Relaxed structures: CdZnAsCl

In CdZnAsCl, every Zn atom was replaced by Mg, Ca or Mn. Each began in the structure of CdZnAsCl, and the atoms and the lattice relaxed within its symmetry.

CdZnAsCl (P3m1), unstable to distortion according to a learned potential, relaxed in PBE+D3(BJ) (GPAW):
{"group": "P3m1", "cell": {"a": 4.39, "c": 6.489}, "sites": [["As", "1b", "1/3", "2/3", 0.894], ["Cd", "1a", 0, 0, 0.939], ["Cl", "1a", 0, 0, 0.3884], ["Zn", "1b", "1/3", "2/3", 0.5303]]}

CdMgAsCl (P-6m2), unstable to distortion according to a learned potential, relaxed in PBE+D3(BJ) (GPAW):
{"group": "P-6m2", "cell": {"a": 4.543, "c": 5.6}, "sites": [["As", "1b", 0, 0, 0.5], ["Cd", "1f", "2/3", "1/3", 0.5], ["Cl", "1e", "2/3", "1/3", 0], ["Mg", "1a", 0, 0, 0]]}

CdCaAsCl (P-6m2), relaxed in PBE+D3(BJ) (GPAW):
{"group": "P-6m2", "cell": {"a": 4.65, "c": 6.009}, "sites": [["As", "1b", 0, 0, 0.5], ["Ca", "1a", 0, 0, 0], ["Cd", "1f", "2/3", "1/3", 0.5], ["Cl", "1e", "2/3", "1/3", 0]]}

CdMnAsCl (P3m1), held on the lattice of CdZnAsCl, spin-polarized, relaxed in PBE+D3(BJ) (GPAW):
{"group": "P3m1", "cell": {"a": 4.393, "c": 6.488}, "sites": [["As", "1b", "1/3", "2/3", 0.8944], ["Cd", "1a", 0, 0, 0.9345], ["Cl", "1a", 0, 0, 0.4038], ["Mn", "1b", "1/3", "2/3", 0.519]]}
